Relaxed structures: Ni3Sb

One point defect at a time was put into Ni3Sb: Sb-on-Ni antisite; N interstitial. The perfect cell has 32 atoms. Its lattice was held, and the atoms relaxed.

A neutral Sb-on-Ni antisite in Ni3Sb (Pm-3n), 32-atom cell, relaxed in r2SCAN:
32
Lattice="4.6778 -4.6778 4.6778 -4.6778 -4.6778 -4.6778 4.6778 -4.6778 -4.6778" pbc="T T T"
Sb 1.131 -9.314 -7.516
Sb -2.291 -7.034 -7.028
Ni 0.043 -7.008 -5.873
Ni 2.586 -10.558 -4.675
Ni 2.578 -8.153 -4.677
Ni -2.395 -5.881 -4.726
Sb 0.328 -9.375 -4.622
Ni 2.051 -5.865 -4.55
Sb -0.171 -4.691 -4.592
Sb 4.828 -9.334 -4.513
Ni 4.645 -11.885 -3.564
Ni 4.57 -6.706 -3.569
Ni -0.042 -7.043 -3.524
Ni 3.51 -9.361 -2.332
Sb 2.342 -7.022 -2.348
Ni 1.173 -4.673 -2.322
Ni 1.171 -9.4 -2.193
Ni -1.234 -4.683 -2.151
Ni 5.856 -9.377 -2.11
Ni 3.582 -4.708 -1.985
Ni 4.677 -7.085 -1.207
Ni 0.098 -6.839 -1.18
Ni 0.15 -2.492 -1.164
Sb 8.84 -9.322 -0.446
Ni 2.286 -8.183 -0.1
Ni 2.416 -3.52 -0.056
Ni 2.382 -5.865 -0.022
Ni 6.711 -8.158 0.107
Ni 4.653 -7.007 1.157
Ni 3.495 -4.658 1.882
Sb 2.471 -6.83 2.424
Sb 2.404 -2.51 2.388

A neutral Sb-on-Ni antisite in Ni3Sb (Pm-3n), 32-atom cell, relaxed in PBEsol:
32
Lattice="4.662 -4.662 4.662 -4.662 -4.662 -4.662 4.662 -4.662 -4.662" pbc="T T T"
Sb 1.139 -9.291 -7.497
Ni 0.034 -6.972 -5.851
Ni 2.605 -10.523 -4.666
Ni 2.593 -8.124 -4.666
Ni -2.401 -5.867 -4.719
Sb 0.35 -9.343 -4.617
Sb -0.195 -4.673 -4.561
Sb 4.842 -9.299 -4.477
Ni 2.02 -5.847 -4.525
Ni 4.627 -11.854 -3.55
Ni 4.547 -6.686 -3.559
Ni -0.053 -7.03 -3.508
Sb 2.377 -11.664 -2.353
Ni 3.495 -9.326 -2.326
Sb 2.33 -7.004 -2.348
Ni 1.176 -4.655 -2.312
Ni 1.156 -9.369 -2.174
Ni 5.835 -9.345 -2.074
Ni -1.216 -4.664 -2.126
Ni 3.577 -4.69 -1.999
Ni 4.658 -7.062 -1.205
Ni 0.109 -6.805 -1.172
Ni 0.159 -2.49 -1.16
Sb 8.782 -9.289 -0.44
Ni 2.257 -8.156 -0.113
Ni 2.435 -3.508 -0.073
Ni 2.397 -5.85 -0.034
Ni 6.66 -8.126 0.116
Ni 4.623 -6.972 1.154
Ni 3.484 -4.647 1.86
Sb 2.456 -6.807 2.421
Sb 2.396 -2.507 2.385

A neutral N interstitial in Ni3Sb (Pm-3n), 32-atom cell, relaxed in r2SCAN:
33
Lattice="4.6778 -4.6778 4.6778 -4.6778 -4.6778 -4.6778 4.6778 -4.6778 -4.6778" pbc="T T T"
Ni 1.208 -9.298 -7.186
Sb 2.466 -11.584 -6.853
Ni -0.11 -7.051 -5.787
Ni 2.293 -8.183 -4.897
Ni 2.189 -5.843 -4.888
Sb 0.101 -9.413 -4.76
Ni -2.258 -5.843 -4.603
Sb -0.044 -4.583 -4.502
Ni 2.581 -10.492 -4.437
Ni 4.404 -11.969 -3.471
Ni 0.026 -7.09 -3.46
Ni 4.928 -6.92 -3.518
Sb 2.431 -7.068 -2.551
N 4.984 -10.605 -2.457
Ni 1.201 -9.317 -2.415
Ni 3.557 -4.764 -2.375
Ni 1.222 -4.836 -2.35
Ni 3.543 -9.501 -2.196
Ni 5.872 -9.049 -2.18
Ni -1.121 -4.677 -2.212
Sb 2.185 -2.473 -2.158
Ni 4.594 -7.065 -1.197
Ni -0.176 -2.314 -1.185
Ni 0.162 -6.849 -1.068
Ni 2.222 -8.193 -0.226
Ni 2.439 -5.844 -0.194
Sb 0.118 -4.522 -0.024
Ni 6.998 -8.176 0.073
Ni 2.489 -3.518 0.221
Ni 4.823 -6.903 1.147
Sb 2.443 -7.098 2.089
Ni 3.483 -4.813 2.219
Sb 4.63 -4.732 4.54

A neutral N interstitial in Ni3Sb (Pm-3n), 32-atom cell, relaxed in PBEsol:
33
Lattice="4.662 -4.662 4.662 -4.662 -4.662 -4.662 4.662 -4.662 -4.662" pbc="T T T"
Ni 1.211 -9.247 -7.199
Sb 2.452 -11.535 -6.773
Ni -0.108 -7.023 -5.733
Ni 2.242 -8.155 -4.955
Ni 2.181 -5.816 -4.902
Sb 0.091 -9.393 -4.779
Ni -2.219 -5.815 -4.53
Sb -0.038 -4.561 -4.463
Ni 2.588 -10.442 -4.387
Ni 4.958 -6.854 -3.507
Ni 4.372 -11.933 -3.429
Ni 0.003 -7.079 -3.413
Sb 2.435 -7.063 -2.616
N 5 -10.582 -2.422
Ni 1.202 -9.285 -2.447
Ni 3.55 -4.77 -2.399
Ni 1.223 -4.84 -2.328
Ni 3.533 -9.507 -2.153
Ni 5.853 -9 -2.177
Ni -1.113 -4.666 -2.173
Sb 2.17 -2.474 -2.086
Ni 4.524 -7.078 -1.197
Ni -0.236 -2.311 -1.181
Ni 0.165 -6.805 -1.035
Ni 2.202 -8.173 -0.305
Ni 2.425 -5.82 -0.244
Sb 0.118 -4.485 0.011
Ni 6.967 -8.144 0.118
Ni 2.485 -3.506 0.266
Ni 4.862 -6.856 1.143
Sb 2.443 -7.077 1.996
Ni 3.475 -4.806 2.197
Sb 4.613 -4.701 4.495
